Relaxed structures: WMo3S6Te2

In WMo3S6Te2, every Mo atom was replaced by V, Sn or Re. Each began in the structure of WMo3S6Te2, and the atoms and the lattice relaxed within its symmetry.

WV3S6Te2 (P3m1), spin-polarized, relaxed in rVV10:
{"group": "P3m1", "cell": {"a": 3.319, "c": 25.209}, "sites": [["S", "1b", "1/3", "2/3", 0.058], ["S", "1b", "1/3", "2/3", 0.1744], ["S", "1b", "1/3", "2/3", 0.7047], ["S", "1c", "2/3", "1/3", 0.2927], ["S", "1c", "2/3", "1/3", 0.8235], ["S", "1c", "2/3", "1/3", 0.9398], ["Te", "1b", "1/3", "2/3", 0.5744], ["Te", "1c", "2/3", "1/3", 0.4308], ["V", "1b", "1/3", "2/3", 0.8818], ["V", "1c", "2/3", "1/3", 0.1161], ["V", "1c", "2/3", "1/3", 0.6511], ["W", "1b", "1/3", "2/3", 0.3527]]}

WSn3S6Te2 (P3m1), unstable to distortion according to a learned potential, relaxed in rVV10:
{"group": "P3m1", "cell": {"a": 3.594, "c": 26.044}, "sites": [["S", "1b", "1/3", "2/3", 0.0564], ["S", "1b", "1/3", "2/3", 0.1824], ["S", "1b", "1/3", "2/3", 0.717], ["S", "1c", "2/3", "1/3", 0.2916], ["S", "1c", "2/3", "1/3", 0.8253], ["S", "1c", "2/3", "1/3", 0.9514], ["Sn", "1b", "1/3", "2/3", 0.8886], ["Sn", "1c", "2/3", "1/3", 0.1192], ["Sn", "1c", "2/3", "1/3", 0.6571], ["Te", "1b", "1/3", "2/3", 0.5487], ["Te", "1c", "2/3", "1/3", 0.4172], ["W", "1b", "1/3", "2/3", 0.3452]]}

WRe3S6Te2 (P3m1), spin-polarized, unstable to distortion according to a learned potential, relaxed in rVV10:
{"group": "P3m1", "cell": {"a": 3.338, "c": 25.495}, "sites": [["Re", "1b", "1/3", "2/3", 0.8836], ["Re", "1c", "2/3", "1/3", 0.1163], ["Re", "1c", "2/3", "1/3", 0.652], ["S", "1b", "1/3", "2/3", 0.0586], ["S", "1b", "1/3", "2/3", 0.1741], ["S", "1b", "1/3", "2/3", 0.7077], ["S", "1c", "2/3", "1/3", 0.2915], ["S", "1c", "2/3", "1/3", 0.8256], ["S", "1c", "2/3", "1/3", 0.9412], ["Te", "1b", "1/3", "2/3", 0.5707], ["Te", "1c", "2/3", "1/3", 0.4278], ["W", "1b", "1/3", "2/3", 0.3508]]}

WSn3S6Te2 (P3m1), held on the lattice of WMo3S6Te2, relaxed in r2SCAN+rVV10:
{"group": "P3m1", "cell": {"a": 3.259, "c": 25.853}, "sites": [["S", "1b", "1/3", "2/3", 0.0554], ["S", "1b", "1/3", "2/3", 0.1825], ["S", "1b", "1/3", "2/3", 0.7288], ["S", "1c", "2/3", "1/3", 0.2818], ["S", "1c", "2/3", "1/3", 0.8289], ["S", "1c", "2/3", "1/3", 0.9561], ["Sn", "1b", "1/3", "2/3", 0.8925], ["Sn", "1c", "2/3", "1/3", 0.1189], ["Sn", "1c", "2/3", "1/3", 0.6648], ["Te", "1b", "1/3", "2/3", 0.5383], ["Te", "1c", "2/3", "1/3", 0.4135], ["W", "1b", "1/3", "2/3", 0.3384]]}

WSn3S6Te2 (P3m1), held on the lattice of WMo3S6Te2, relaxed in rVV10:
{"group": "P3m1", "cell": {"a": 3.306, "c": 25.87}, "sites": [["S", "1b", "1/3", "2/3", 0.0533], ["S", "1b", "1/3", "2/3", 0.183], ["S", "1b", "1/3", "2/3", 0.7296], ["S", "1c", "2/3", "1/3", 0.2815], ["S", "1c", "2/3", "1/3", 0.8271], ["S", "1c", "2/3", "1/3", 0.9571], ["Sn", "1b", "1/3", "2/3", 0.8921], ["Sn", "1c", "2/3", "1/3", 0.1181], ["Sn", "1c", "2/3", "1/3", 0.6643], ["Te", "1b", "1/3", "2/3", 0.5398], ["Te", "1c", "2/3", "1/3", 0.4152], ["W", "1b", "1/3", "2/3", 0.3389]]}
